Relaxed structures: GeSi5N8

One point defect at a time was put into GeSi5N8: N vacancy (site 6 of 8); Si vacancy (site 4 of 5). The perfect cell has 28 atoms. Its lattice was held, and the atoms relaxed.

A neutral N vacancy (site 6 of 8) in GeSi5N8 (Pm), 28-atom cell, spin-polarized, relaxed in PBEsol (VASP):
27
Lattice="0 -5.8774 0 7.7149 0 0.0134 -3.8458 2.9387 6.6456" pbc="T T T"
N 5.286 -2.939 0.204
N 5.291 0 0.196
Si 5.259 -4.41 1.149
Si 5.259 -1.467 1.149
Si 2.203 -4.428 1.566
Si 2.203 -1.449 1.566
N 1.378 -2.939 1.996
N -1.035 -4.416 2.173
N 3.849 -4.406 2.168
N -1.035 -1.462 2.173
N 3.849 -1.471 2.168
Si -0.218 -2.939 2.69
Si -0.155 0 2.666
Ge 4.1 -1.469 3.974
Ge 4.1 1.469 3.974
N -0.007 -2.939 4.423
N 0.017 0 4.415
N 4.964 -2.939 4.546
N 4.963 0 4.55
N 2.392 -1.466 4.648
N 2.392 1.466 4.648
Si 1.584 -2.939 5.101
Si 1.597 0 5.12
Si -1.341 -2.939 5.523
Si -1.342 0 5.519
N -1.383 -1.475 6.467
N -1.383 1.475 6.467
